Relaxed structures: K6AsBi

Biaxial strain was applied to K6AsBi in the (10-10) plane. Positive strain is tensile. The atoms and the rest of the lattice relaxed, so that the only stress is the imposed one.

K6AsBi (P-6m2), relaxed in PBEsol (VASP):
{"group": "P-6m2", "cell": {"a": 5.952, "c": 10.535}, "sites": [["As", "1f", "2/3", "1/3", 0.5], ["Bi", "1c", "1/3", "2/3", 0], ["K", "1a", 0, 0, 0], ["K", "1b", 0, 0, 0.5], ["K", "2h", "1/3", "2/3", 0.3375], ["K", "2i", "2/3", "1/3", 0.1782]]}

K6AsBi (P-6m2), relaxed in SCAN+rVV10 (VASP):
{"group": "P-6m2", "cell": {"a": 5.95, "c": 10.521}, "sites": [["As", "1f", "2/3", "1/3", 0.5], ["Bi", "1c", "1/3", "2/3", 0], ["K", "1a", 0, 0, 0], ["K", "1b", 0, 0, 0.5], ["K", "2h", "1/3", "2/3", 0.3394], ["K", "2i", "2/3", "1/3", 0.1767]]}

K6AsBi (P-6m2), relaxed in WC (SIESTA):
{"group": "P-6m2", "cell": {"a": 5.955, "c": 10.49}, "sites": [["As", "1f", "2/3", "1/3", 0.5], ["Bi", "1c", "1/3", "2/3", 0], ["K", "1a", 0, 0, 0], ["K", "1b", 0, 0, 0.5], ["K", "2h", "1/3", "2/3", 0.3374], ["K", "2i", "2/3", "1/3", 0.1784]]}

K6AsBi (P-6m2), -1% biaxial strain in the (10-10) plane, relaxed in HSE06 (VASP):
{"group": "Amm2", "cell": {"a": 10.538, "b": 5.953, "c": 10.49}, "sites": [["As", "2b", 0.5, 0, 0.6708], ["Bi", "2a", 0, 0, 0.3302], ["K", "2a", 0, 0, 0.9984], ["K", "2b", 0.5, 0, 0.0028], ["K", "4c", 0.178, 0, 0.6659], ["K", "4c", 0.3381, 0, 0.333]]}

K6AsBi (P-6m2), -1% biaxial strain in the (10-10) plane, relaxed in PBEsol (VASP):
{"group": "Amm2", "cell": {"a": 10.43, "b": 5.893, "c": 10.387}, "sites": [["As", "2b", 0.5, 0, 0.671], ["Bi", "2a", 0, 0, 0.3299], ["K", "2a", 0, 0, 0.9983], ["K", "2b", 0.5, 0, 0.003], ["K", "4c", 0.178, 0, 0.6658], ["K", "4c", 0.3377, 0, 0.3331]]}

K6AsBi (P-6m2), -1% biaxial strain in the (10-10) plane, relaxed in r2SCAN (VASP):
{"group": "Amm2", "cell": {"a": 10.498, "b": 5.936, "c": 10.455}, "sites": [["As", "2b", 0.5, 0, 0.6702], ["Bi", "2a", 0, 0, 0.3307], ["K", "2a", 0, 0, 0.9989], ["K", "2b", 0.5, 0, 0.0023], ["K", "4c", 0.1772, 0, 0.666], ["K", "4c", 0.3392, 0, 0.333]]}

K6AsBi (P-6m2), -1% biaxial strain in the (10-10) plane, relaxed in SCAN+rVV10 (VASP):
{"group": "Amm2", "cell": {"a": 10.417, "b": 5.891, "c": 10.366}, "sites": [["As", "2b", 0.5, 0, 0.6691], ["Bi", "2a", 0, 0, 0.3319], ["K", "2a", 0, 0, 0.9999], ["K", "2b", 0.5, 0, 0.0012], ["K", "4c", 0.1769, 0, 0.6662], ["K", "4c", 0.3396, 0, 0.3328]]}

K6AsBi (P-6m2), -1% biaxial strain in the (10-10) plane, relaxed in WC (SIESTA):
{"group": "Amm2", "cell": {"a": 10.385, "b": 5.896, "c": 10.39}, "sites": [["As", "2b", 0.5, 0, 0.6707], ["Bi", "2a", 0, 0, 0.3303], ["K", "2a", 0, 0, 0.9986], ["K", "2b", 0.5, 0, 0.0025], ["K", "4c", 0.1781, 0, 0.6659], ["K", "4c", 0.3377, 0, 0.333]]}

K6AsBi (P-6m2), -0.5% biaxial strain in the (10-10) plane, relaxed in HSE06 (VASP):
{"group": "Amm2", "cell": {"a": 10.592, "b": 5.983, "c": 10.451}, "sites": [["As", "2b", 0.5, 0, 0.6687], ["Bi", "2a", 0, 0, 0.3317], ["K", "2a", 0, 0, 0.9992], ["K", "2b", 0.5, 0, 0.0014], ["K", "4c", 0.1781, 0, 0.6663], ["K", "4c", 0.338, 0, 0.3332]]}

K6AsBi (P-6m2), -0.5% biaxial strain in the (10-10) plane, relaxed in PBEsol (VASP):
{"group": "Amm2", "cell": {"a": 10.483, "b": 5.923, "c": 10.347}, "sites": [["As", "2b", 0.5, 0, 0.6688], ["Bi", "2a", 0, 0, 0.3316], ["K", "2a", 0, 0, 0.9991], ["K", "2b", 0.5, 0, 0.0015], ["K", "4c", 0.1781, 0, 0.6662], ["K", "4c", 0.3376, 0, 0.3332]]}

K6AsBi (P-6m2), -0.5% biaxial strain in the (10-10) plane, relaxed in r2SCAN (VASP):
{"group": "Amm2", "cell": {"a": 10.551, "b": 5.966, "c": 10.42}, "sites": [["As", "2b", 0.5, 0, 0.6685], ["Bi", "2a", 0, 0, 0.332], ["K", "2a", 0, 0, 0.9994], ["K", "2b", 0.5, 0, 0.0012], ["K", "4c", 0.1773, 0, 0.6663], ["K", "4c", 0.339, 0, 0.3331]]}

K6AsBi (P-6m2), -0.5% biaxial strain in the (10-10) plane, relaxed in SCAN+rVV10 (VASP):
{"group": "Amm2", "cell": {"a": 10.469, "b": 5.92, "c": 10.336}, "sites": [["As", "2b", 0.5, 0, 0.668], ["Bi", "2a", 0, 0, 0.3326], ["K", "2a", 0, 0, 0], ["K", "2b", 0.5, 0, 0.0005], ["K", "4c", 0.1771, 0, 0.6664], ["K", "4c", 0.3396, 0, 0.333]]}

K6AsBi (P-6m2), -0.5% biaxial strain in the (10-10) plane, relaxed in WC (SIESTA):
{"group": "Amm2", "cell": {"a": 10.437, "b": 5.926, "c": 10.353}, "sites": [["As", "2b", 0.5, 0, 0.6687], ["Bi", "2a", 0, 0, 0.3318], ["K", "2a", 0, 0, 0.9992], ["K", "2b", 0.5, 0, 0.0013], ["K", "4c", 0.1783, 0, 0.6663], ["K", "4c", 0.3376, 0, 0.3332]]}

K6AsBi (P-6m2), +0.5% biaxial strain in the (10-10) plane, relaxed in HSE06 (VASP):
{"group": "Amm2", "cell": {"a": 10.698, "b": 6.043, "c": 10.38}, "sites": [["As", "2b", 0.5, 0, 0.3353], ["Bi", "2a", 0, 0, 0.6651], ["K", "2a", 0, 0, 0.9992], ["K", "2b", 0.5, 0, 0.0014], ["K", "4c", 0.1782, 0, 0.333], ["K", "4c", 0.3378, 0, 0.6665]]}

K6AsBi (P-6m2), +0.5% biaxial strain in the (10-10) plane, relaxed in PBEsol (VASP):
{"group": "Amm2", "cell": {"a": 10.588, "b": 5.982, "c": 10.274}, "sites": [["As", "2b", 0.5, 0, 0.3354], ["Bi", "2a", 0, 0, 0.6651], ["K", "2a", 0, 0, 0.9992], ["K", "2b", 0.5, 0, 0.0014], ["K", "4c", 0.1783, 0, 0.3329], ["K", "4c", 0.3374, 0, 0.6665]]}

K6AsBi (P-6m2), +0.5% biaxial strain in the (10-10) plane, relaxed in r2SCAN (VASP):
{"group": "Amm2", "cell": {"a": 10.657, "b": 6.026, "c": 10.352}, "sites": [["As", "2b", 0.5, 0, 0.3351], ["Bi", "2a", 0, 0, 0.6653], ["K", "2a", 0, 0, 0.9994], ["K", "2b", 0.5, 0, 0.0012], ["K", "4c", 0.1775, 0, 0.333], ["K", "4c", 0.3388, 0, 0.6665]]}

K6AsBi (P-6m2), +0.5% biaxial strain in the (10-10) plane, relaxed in SCAN+rVV10 (VASP):
{"group": "Amm2", "cell": {"a": 10.575, "b": 5.98, "c": 10.271}, "sites": [["As", "2b", 0.5, 0, 0.3352], ["Bi", "2a", 0, 0, 0.6654], ["K", "2a", 0, 0, 0.9996], ["K", "2b", 0.5, 0, 0.0013], ["K", "4c", 0.1768, 0, 0.3328], ["K", "4c", 0.3394, 0, 0.6665]]}

K6AsBi (P-6m2), +0.5% biaxial strain in the (10-10) plane, relaxed in WC (SIESTA):
{"group": "Amm2", "cell": {"a": 10.542, "b": 5.985, "c": 10.28}, "sites": [["As", "2b", 0.5, 0, 0.3352], ["Bi", "2a", 0, 0, 0.6652], ["K", "2a", 0, 0, 0.9993], ["K", "2b", 0.5, 0, 0.0012], ["K", "4c", 0.1785, 0, 0.333], ["K", "4c", 0.3373, 0, 0.6665]]}

K6AsBi (P-6m2), +1% biaxial strain in the (10-10) plane, relaxed in HSE06 (VASP):
{"group": "Amm2", "cell": {"a": 10.751, "b": 6.073, "c": 10.345}, "sites": [["As", "2b", 0.5, 0, 0.6627], ["Bi", "2a", 0, 0, 0.3364], ["K", "2a", 0, 0, 0.0015], ["K", "2b", 0.5, 0, 0.9973], ["K", "4c", 0.1782, 0, 0.6674], ["K", "4c", 0.3378, 0, 0.3337]]}

K6AsBi (P-6m2), +1% biaxial strain in the (10-10) plane, relaxed in PBEsol (VASP):
{"group": "Amm2", "cell": {"a": 10.641, "b": 6.012, "c": 10.238}, "sites": [["As", "2b", 0.5, 0, 0.3376], ["Bi", "2a", 0, 0, 0.6634], ["K", "2a", 0, 0, 0.9984], ["K", "2b", 0.5, 0, 0.0028], ["K", "4c", 0.1784, 0, 0.3325], ["K", "4c", 0.3374, 0, 0.6664]]}

K6AsBi (P-6m2), +1% biaxial strain in the (10-10) plane, relaxed in r2SCAN (VASP):
{"group": "Amm2", "cell": {"a": 10.71, "b": 6.056, "c": 10.32}, "sites": [["As", "2b", 0.5, 0, 0.3368], ["Bi", "2a", 0, 0, 0.6641], ["K", "2a", 0, 0, 0.9989], ["K", "2b", 0.5, 0, 0.0023], ["K", "4c", 0.1776, 0, 0.3326], ["K", "4c", 0.3386, 0, 0.6663]]}

K6AsBi (P-6m2), +1% biaxial strain in the (10-10) plane, relaxed in SCAN+rVV10 (VASP):
{"group": "Amm2", "cell": {"a": 10.627, "b": 6.01, "c": 10.236}, "sites": [["As", "2b", 0.5, 0, 0.6632], ["Bi", "2a", 0, 0, 0.3357], ["K", "2a", 0, 0, 0.0006], ["K", "2b", 0.5, 0, 0.9975], ["K", "4c", 0.1771, 0, 0.6678], ["K", "4c", 0.3393, 0, 0.3337]]}

K6AsBi (P-6m2), +1% biaxial strain in the (10-10) plane, relaxed in WC (SIESTA):
{"group": "Amm2", "cell": {"a": 10.595, "b": 6.015, "c": 10.247}, "sites": [["As", "2b", 0.5, 0, 0.3372], ["Bi", "2a", 0, 0, 0.6637], ["K", "2a", 0, 0, 0.9986], ["K", "2b", 0.5, 0, 0.0025], ["K", "4c", 0.1786, 0, 0.3326], ["K", "4c", 0.3372, 0, 0.6664]]}

K6AsBi (P-6m2), +1% biaxial strain in the (10-10) plane, other dimensions held, relaxed in HSE06 (VASP):
{"group": "Amm2", "cell": {"a": 10.751, "b": 6.073, "c": 10.415}, "sites": [["As", "2b", 0.5, 0, 0.6642], ["Bi", "2a", 0, 0, 0.3352], ["K", "2a", 0, 0, 0.001], ["K", "2b", 0.5, 0, 0.9983], ["K", "4c", 0.1784, 0, 0.6671], ["K", "4c", 0.3376, 0, 0.3336]]}

K6AsBi (P-6m2), +1% biaxial strain in the (10-10) plane, other dimensions held, relaxed in PBEsol (VASP):
{"group": "Amm2", "cell": {"a": 10.641, "b": 6.012, "c": 10.31}, "sites": [["As", "2b", 0.5, 0, 0.3359], ["Bi", "2a", 0, 0, 0.6648], ["K", "2a", 0, 0, 0.9991], ["K", "2b", 0.5, 0, 0.0017], ["K", "4c", 0.1786, 0, 0.3329], ["K", "4c", 0.3372, 0, 0.6664]]}

K6AsBi (P-6m2), +1% biaxial strain in the (10-10) plane, other dimensions held, relaxed in r2SCAN (VASP):
{"group": "Amm2", "cell": {"a": 10.71, "b": 6.056, "c": 10.385}, "sites": [["As", "2b", 0.5, 0, 0.3356], ["Bi", "2a", 0, 0, 0.665], ["K", "2a", 0, 0, 0.9993], ["K", "2b", 0.5, 0, 0.0015], ["K", "4c", 0.1777, 0, 0.3329], ["K", "4c", 0.3385, 0, 0.6664]]}

K6AsBi (P-6m2), +1% biaxial strain in the (10-10) plane, other dimensions held, relaxed in SCAN+rVV10 (VASP):
{"group": "Amm2", "cell": {"a": 10.627, "b": 6.01, "c": 10.306}, "sites": [["As", "2b", 0.5, 0, 0.6647], ["Bi", "2a", 0, 0, 0.3347], ["K", "2a", 0, 0, 0.0004], ["K", "2b", 0.5, 0, 0.9988], ["K", "4c", 0.1771, 0, 0.6671], ["K", "4c", 0.3391, 0, 0.3336]]}

K6AsBi (P-6m2), +1% biaxial strain in the (10-10) plane, other dimensions held, relaxed in WC (SIESTA):
{"group": "Amm2", "cell": {"a": 10.595, "b": 6.015, "c": 10.315}, "sites": [["As", "2b", 0.5, 0, 0.3357], ["Bi", "2a", 0, 0, 0.6648], ["K", "2a", 0, 0, 0.9991], ["K", "2b", 0.5, 0, 0.0016], ["K", "4c", 0.1787, 0, 0.3329], ["K", "4c", 0.337, 0, 0.6665]]}
